Computed properties of HfNb2Si2C5 (P3m1)

HfNb2Si2C5 was modelled from ZrNb2Si2C5 (P3m1; itself made from SiC by substitution) by rearranging the Si and Zr atoms into a pattern of space group P3m1, then replacing Zr by Hf.

r2SCAN: meta-GGA DFT (VASP), gave the structure
PBEsol: plane-wave DFT (VASP), relaxed for itself
PET-OMat-S: machine-learned potential, relaxed for itself
vdW-DF2: plane-wave DFT (VASP), relaxed for itself

Computing times, on virtual CPUs of a shared Intel Xeon server
Method | k-points | One run
r2SCAN (VASP) | 11×11×2 | not given
r2SCAN (GPAW) | 11×11×2 | 2.2 min on 4 CPUs
PBEsol (VASP) | 11×11×2 | not given
vdW-DF2 (VASP) | 11×11×2 | not given
MS2 (VASP) | 11×11×2 | not given
HSE06 (VASP) | 16×16×4 | not given
PET-OMat-S | n/a | under 1 s on 1 CPU
One run is the wall time to compute the 10-atom cell from scratch, at fixed geometry with those k-points, plus any analysis of its bands, orbitals and charges, which differs between methods. HSE06 (VASP) takes its exact exchange from every second k-point along each axis.

The formation energy's elemental references include diamond-cubic C. vdW-DF2 is the second nonlocal van der Waals functional, made for molecules. The density of states is a broadened average over interpolated bands, and can be 20% or more from the value at the Fermi level itself.

Method | Formation energy (eV/atom) | Volume per atom (Å³) | Bulk modulus (GPa) | Density of states at E_F (states/eV per atom)
r2SCAN | −0.090 | 12.98 | n/a | 0.33
PBEsol | 0.051 | 12.80 | n/a | 0.37
PET-OMat-S | 0.056 | 13.22 | 176 | n/a
vdW-DF2 | −0.089 | 13.79 | n/a | 0.39

It has no band gap in r2SCAN, and the states at the Fermi level are mainly Nb d. It has none in HSE06 either.

At 0 K, PET-OMat-S finds no imaginary vibration in a supercell of 40 atoms.

The crystal is trigonal, P3m1 (No. 156), with a = 3.295 Å, c = 13.802 Å. Its sites are C 1a (0, 0, 0.9580), 1c (2/3, 1/3, 0.3513), 1b (1/3, 2/3, 0.1369), 1a (0, 0, 0.5641), 1b (1/3, 2/3, 0.7369); Hf 1a (0, 0, 0.7964); Si 1b (1/3, 2/3, 0.9979), 1b (1/3, 2/3, 0.6022); Nb 1a (0, 0, 0.4064), 1c (2/3, 1/3, 0.1999).